Monoclinic CuAuAg6In4 from first principles

CuAuAg6In4 was built from NiAg3In2 (Pm; itself made from Ag by substitution) by replacing 50% of the Ni by Au in an ordered pattern, then replacing Ni by Cu.

Method
VASP relaxed the cell in PBEsol, with PBE PAW potentials (Cu, Ag, In_d, Au), a 500 eV cutoff, Gaussian smearing of 0.1 eV. A copy was also relaxed with the machine-learned potential PET-OMat-S.

Computing times, on virtual CPUs of a shared Intel Xeon server
Method | k-points | One run
PBEsol (VASP) | 7×5×5 | 3 min on 4 CPUs
r2SCAN (VASP) | 7×5×5 | 8.5 min on 8 CPUs
PET-OMat-S | n/a | under 1 s on 1 CPU
One run is the wall time to compute the 12-atom cell from scratch, at fixed geometry with those k-points, plus any analysis of its bands, orbitals and charges, which differs between methods.

The density of states is a broadened average over interpolated bands, and can be 20% or more from the value at the Fermi level itself.

Structure
data_CuAuAg6In4
_symmetry_space_group_name_H-M 'Cm'
_symmetry_Int_Tables_number 8
_cell_length_a 10.197
_cell_length_b 9.531
_cell_length_c 5.087
_cell_angle_alpha 90
_cell_angle_beta 119.76
_cell_angle_gamma 90
loop_
_atom_site_label
_atom_site_fract_x
_atom_site_fract_y
_atom_site_fract_z
Au1 0.0753 0 0.6588
Cu1 0.5777 0 0.6589
Ag1 0.4251 0.2449 0.3443
Ag2 0.2549 0 0.3492
Ag3 0.7419 0 0.3388
Ag4 0.251 0.2522 0.6579
In1 0.0954 0.2521 0.995
In2 0.4073 0 0.0017
In3 0.8999 0 0.9981

Properties
Property | PBEsol | PET-OMat-S
Formation energy (eV/atom) | −0.056 | −0.039
Volume per atom (Å³) | 17.88 | 19.03
Bulk modulus (GPa) | n/a | 73
Density of states within 0.4 eV of E_F (states/eV per atom) | 0.29 | n/a

It has no band gap in PBEsol.

Stability
At 0 K, PET-OMat-S finds no imaginary vibration in a supercell of 24 atoms.